Crystal record: RbGd2CuSe4 (Cmcm)

The starting structure is Materials Project mp-574448.

VASP relaxed the atoms and the lattice in PBE+U, with PBE PAW potentials (Cu, Se, Rb_sv, Gd), a 520 eV cutoff, Gaussian smearing of 0.05 eV, U = 6 eV on Gd f and 6×6×2 k-points along the computed cell's own vectors. The spins are collinear and spin–orbit coupling is left out, so no moment has an orbital part. An atom's moment is the part within a sphere round it, so the atoms' moments needn't add up to the cell's. In a test, a search of spin orders like the one below ended with antiparallel spins for three in four known antiferromagnets, and with parallel ones for seven in eight ferromagnets.

Computing times, on virtual CPUs of a shared server
Method | k-points | Work | Runs | Total CPU time
PBE+U (VASP) | 6×6×2 | 1 cell of 16 atoms, relaxed | 5 | 42 h
A total includes any relaxation, mostly from another method's geometry, and further runs for band edges, spin states, other properties or references, whose cells and meshes can differ.

The PBE+U formation energy is against the pure elements, each relaxed by the same method. It includes the fitted corrections of Wang et al. (2021) that the Materials Project uses: −0.472 eV for each Se. In a test on known compounds, such values lay typically 0.05 eV per atom from measured enthalpies, and over 0.18 in one case of ten. It doesn't show whether the crystal is stable against other compounds.

The crystal is orthorhombic (Cmcm). Its 16-atom cell in POSCAR format:
RbGd2CuSe4
1.0
2.0926 -7.2342 0
2.0926 7.2342 0
0 0 14.5376
Cu Se Rb Gd
2 8 2 4
Direct
0.1623 0.8377 0.75
0.8377 0.1623 0.25
0.4293 0.5707 0.25
0.7382 0.2618 0.1106
0.2618 0.7382 0.6106
0 0 0
0.2618 0.7382 0.8894
0.7382 0.2618 0.3894
0 0 0.5
0.5707 0.4293 0.75
0.8903 0.1097 0.75
0.1097 0.8903 0.25
0.3658 0.6342 0.0633
0.6342 0.3658 0.5633
0.6342 0.3658 0.9367
0.3658 0.6342 0.4367

Spin moments in μB, in the same order of atoms:
PBE+U: 0.00 0.00 0.00 −0.02 −0.02 0.00 0.02 0.02 0.00 0.00 0.00 0.00 6.87 6.87 −6.87 −6.87

Net spin moment of the 16-atom cell: PBE+U gives 0.00 μB
Formation energy: PBE+U gives −1.731 eV/atom
Volume: PBE+U gives 27.51 Å³ per atom

In PBE+U the state given has antiparallel spins that cancel, and a gap at the computed k-points. Its spins started with sizes of 7 μB on Gd. The crystal was first relaxed from a start with parallel spins, and two other patterns of signs were then tried at that geometry. The lower lay 2 meV per atom of Gd below the first state, so it was relaxed in its turn and is the one given. The first had parallel spins, with a net moment of 28.00 μB for this cell. So small a difference leaves the true order open. The relaxation kept the symmetry of the atoms and their starting spins. Any distortions of under 0.02 Å were then averaged out.

The measured lattice constant a is 4.1568 Å (Huang and Ibers, 2000), while PBE+U gives 4.185 Å. The measured lattice constant b is 14.227 Å (Huang and Ibers, 2000), while PBE+U gives 14.468 Å. The measured lattice constant c is 14.409 Å (Huang and Ibers, 2000), while PBE+U gives 14.538 Å.